Relaxed structures: Hf2WSi3C6

In Hf2WSi3C6, one Si atom in 9 (site 2 of 3) was replaced by B, Ga or Ge. All runs used one cell of 36 atoms, in which the atoms and the lattice relaxed.

Hf2WSi3C6 (P3m1), relaxed in N12 (VASP):
{"group": "P3m1", "cell": {"a": 3.212, "c": 16.266}, "sites": [["C", "1a", 0, 0, 0.1082], ["C", "1a", 0, 0, 0.6183], ["C", "1b", "1/3", "2/3", 0.2789], ["C", "1b", "1/3", "2/3", 0.9581], ["C", "1c", "2/3", "1/3", 0.4734], ["C", "1c", "2/3", "1/3", 0.8078], ["Hf", "1c", "2/3", "1/3", 0.3385], ["Hf", "1c", "2/3", "1/3", 0.6714], ["Si", "1a", 0, 0, 0.5052], ["Si", "1a", 0, 0, 0.9928], ["Si", "1b", "1/3", "2/3", 0.8402], ["W", "1b", "1/3", "2/3", 0.1611]]}

B substituting for Si (site 2 of 3) in Hf2WSi3C6 (P3m1), 1 in 9, relaxed in r2SCAN (VASP):
{"group": "P31m", "cell": {"a": 5.639, "c": 16.182}, "sites": [["B", "1a", 0, 0, 0.5066], ["C", "1a", 0, 0, 0.1116], ["C", "1a", 0, 0, 0.6073], ["C", "2b", "1/3", "2/3", 0.1116], ["C", "2b", "1/3", "2/3", 0.6179], ["C", "3c", 0, 0.3193, 0.4747], ["C", "3c", 0, 0.3323, 0.8058], ["C", "3c", 0, 0.6663, 0.2817], ["C", "3c", 0, 0.6664, 0.9589], ["Hf", "3c", 0, 0.3279, 0.6654], ["Hf", "3c", 0, 0.3321, 0.3418], ["Si", "1a", 0, 0, 0.9935], ["Si", "2b", "1/3", "2/3", 0.5043], ["Si", "2b", "1/3", "2/3", 0.9936], ["Si", "3c", 0, 0.6664, 0.8382], ["W", "3c", 0, 0.6667, 0.1627]]}

B substituting for Si (site 2 of 3) in Hf2WSi3C6 (P3m1), 1 in 9, relaxed in PBEsol (VASP):
{"group": "P31m", "cell": {"a": 5.606, "c": 16.19}, "sites": [["B", "1a", 0, 0, 0.5053], ["C", "1a", 0, 0, 0.1113], ["C", "1a", 0, 0, 0.6066], ["C", "2b", "1/3", "2/3", 0.1114], ["C", "2b", "1/3", "2/3", 0.6174], ["C", "3c", 0, 0.3141, 0.4756], ["C", "3c", 0, 0.3323, 0.8059], ["C", "3c", 0, 0.6664, 0.9588], ["C", "3c", 0, 0.6666, 0.2812], ["Hf", "3c", 0, 0.3275, 0.6664], ["Hf", "3c", 0, 0.3324, 0.3425], ["Si", "1a", 0, 0, 0.9932], ["Si", "2b", "1/3", "2/3", 0.5036], ["Si", "2b", "1/3", "2/3", 0.9933], ["Si", "3c", 0, 0.6663, 0.8381], ["W", "3c", 0, 0.6668, 0.1627]]}

B substituting for Si (site 2 of 3) in Hf2WSi3C6 (P3m1), 1 in 9, relaxed in N12 (VASP):
{"group": "P31m", "cell": {"a": 5.547, "c": 16.081}, "sites": [["B", "1a", 0, 0, 0.5059], ["C", "1a", 0, 0, 0.1096], ["C", "1a", 0, 0, 0.6069], ["C", "2b", "1/3", "2/3", 0.1097], ["C", "2b", "1/3", "2/3", 0.6168], ["C", "3c", 0, 0.3141, 0.4765], ["C", "3c", 0, 0.3325, 0.8064], ["C", "3c", 0, 0.6664, 0.9582], ["C", "3c", 0, 0.6672, 0.2814], ["Hf", "3c", 0, 0.328, 0.6672], ["Hf", "3c", 0, 0.3333, 0.3437], ["Si", "1a", 0, 0, 0.9922], ["Si", "2b", "1/3", "2/3", 0.5033], ["Si", "2b", "1/3", "2/3", 0.9923], ["Si", "3c", 0, 0.6664, 0.8381], ["W", "3c", 0, 0.6668, 0.1628]]}

Ga substituting for Si (site 2 of 3) in Hf2WSi3C6 (P3m1), 1 in 9, relaxed in r2SCAN (VASP):
{"group": "P31m", "cell": {"a": 5.695, "c": 16.283}, "sites": [["C", "1a", 0, 0, 0.112], ["C", "1a", 0, 0, 0.6209], ["C", "2b", "1/3", "2/3", 0.1119], ["C", "2b", "1/3", "2/3", 0.6194], ["C", "3c", 0, 0.3334, 0.8086], ["C", "3c", 0, 0.3679, 0.4685], ["C", "3c", 0, 0.6633, 0.2787], ["C", "3c", 0, 0.6667, 0.9605], ["Ga", "1a", 0, 0, 0.4972], ["Hf", "3c", 0, 0.3303, 0.3377], ["Hf", "3c", 0, 0.3333, 0.6692], ["Si", "1a", 0, 0, 0.9948], ["Si", "2b", "1/3", "2/3", 0.5051], ["Si", "2b", "1/3", "2/3", 0.9947], ["Si", "3c", 0, 0.6668, 0.8407], ["W", "3c", 0, 0.6664, 0.1608]]}

Ga substituting for Si (site 2 of 3) in Hf2WSi3C6 (P3m1), 1 in 9, relaxed in PBEsol (VASP):
{"group": "P31m", "cell": {"a": 5.669, "c": 16.274}, "sites": [["C", "1a", 0, 0, 0.1118], ["C", "1a", 0, 0, 0.6201], ["C", "2b", "1/3", "2/3", 0.1117], ["C", "2b", "1/3", "2/3", 0.6195], ["C", "3c", 0, 0.3334, 0.8088], ["C", "3c", 0, 0.3657, 0.469], ["C", "3c", 0, 0.6637, 0.2783], ["C", "3c", 0, 0.6667, 0.9604], ["Ga", "1a", 0, 0, 0.4967], ["Hf", "3c", 0, 0.3307, 0.338], ["Hf", "3c", 0, 0.3331, 0.67], ["Si", "1a", 0, 0, 0.9946], ["Si", "2b", "1/3", "2/3", 0.5049], ["Si", "2b", "1/3", "2/3", 0.9944], ["Si", "3c", 0, 0.6668, 0.8404], ["W", "3c", 0, 0.6664, 0.1606]]}

Ga substituting for Si (site 2 of 3) in Hf2WSi3C6 (P3m1), 1 in 9, relaxed in N12 (VASP):
{"group": "P31m", "cell": {"a": 5.612, "c": 16.168}, "sites": [["C", "1a", 0, 0, 0.1101], ["C", "1a", 0, 0, 0.6205], ["C", "2b", "1/3", "2/3", 0.11], ["C", "2b", "1/3", "2/3", 0.6193], ["C", "3c", 0, 0.3334, 0.8095], ["C", "3c", 0, 0.3679, 0.4695], ["C", "3c", 0, 0.6636, 0.2783], ["C", "3c", 0, 0.6667, 0.9599], ["Ga", "1a", 0, 0, 0.4969], ["Hf", "3c", 0, 0.3304, 0.3388], ["Hf", "3c", 0, 0.3333, 0.671], ["Si", "1a", 0, 0, 0.9936], ["Si", "2b", "1/3", "2/3", 0.505], ["Si", "2b", "1/3", "2/3", 0.9934], ["Si", "3c", 0, 0.6668, 0.8405], ["W", "3c", 0, 0.6665, 0.1607]]}

Ge substituting for Si (site 2 of 3) in Hf2WSi3C6 (P3m1), 1 in 9, relaxed in r2SCAN (VASP):
{"group": "P31m", "cell": {"a": 5.663, "c": 16.426}, "sites": [["C", "1a", 0, 0, 0.1096], ["C", "1a", 0, 0, 0.622], ["C", "2b", "1/3", "2/3", 0.1097], ["C", "2b", "1/3", "2/3", 0.6195], ["C", "3c", 0, 0.3336, 0.8081], ["C", "3c", 0, 0.3504, 0.4705], ["C", "3c", 0, 0.666, 0.2783], ["C", "3c", 0, 0.6667, 0.9591], ["Ge", "1a", 0, 0, 0.5028], ["Hf", "3c", 0, 0.3335, 0.3353], ["Hf", "3c", 0, 0.3349, 0.6715], ["Si", "1a", 0, 0, 0.9943], ["Si", "2b", "1/3", "2/3", 0.506], ["Si", "2b", "1/3", "2/3", 0.9942], ["Si", "3c", 0, 0.6667, 0.8414], ["W", "3c", 0, 0.6666, 0.1604]]}

Ge substituting for Si (site 2 of 3) in Hf2WSi3C6 (P3m1), 1 in 9, relaxed in PBEsol (VASP):
{"group": "P31m", "cell": {"a": 5.636, "c": 16.426}, "sites": [["C", "1a", 0, 0, 0.1096], ["C", "1a", 0, 0, 0.6217], ["C", "2b", "1/3", "2/3", 0.1096], ["C", "2b", "1/3", "2/3", 0.6193], ["C", "3c", 0, 0.3336, 0.8084], ["C", "3c", 0, 0.3491, 0.4706], ["C", "3c", 0, 0.6662, 0.2778], ["C", "3c", 0, 0.6667, 0.9591], ["Ge", "1a", 0, 0, 0.5027], ["Hf", "3c", 0, 0.3337, 0.3359], ["Hf", "3c", 0, 0.335, 0.6723], ["Si", "1a", 0, 0, 0.9941], ["Si", "2b", "1/3", "2/3", 0.5056], ["Si", "2b", "1/3", "2/3", 0.994], ["Si", "3c", 0, 0.6667, 0.8412], ["W", "3c", 0, 0.6667, 0.1603]]}

Ge substituting for Si (site 2 of 3) in Hf2WSi3C6 (P3m1), 1 in 9, relaxed in N12 (VASP):
{"group": "P31m", "cell": {"a": 5.579, "c": 16.317}, "sites": [["C", "1a", 0, 0, 0.108], ["C", "1a", 0, 0, 0.6217], ["C", "2b", "1/3", "2/3", 0.1081], ["C", "2b", "1/3", "2/3", 0.6192], ["C", "3c", 0, 0.3336, 0.8091], ["C", "3c", 0, 0.3503, 0.4711], ["C", "3c", 0, 0.6662, 0.2777], ["C", "3c", 0, 0.6667, 0.9587], ["Ge", "1a", 0, 0, 0.5024], ["Hf", "3c", 0, 0.3338, 0.3366], ["Hf", "3c", 0, 0.335, 0.6731], ["Si", "1a", 0, 0, 0.9932], ["Si", "2b", "1/3", "2/3", 0.5057], ["Si", "2b", "1/3", "2/3", 0.9932], ["Si", "3c", 0, 0.6667, 0.8413], ["W", "3c", 0, 0.6667, 0.1602]]}
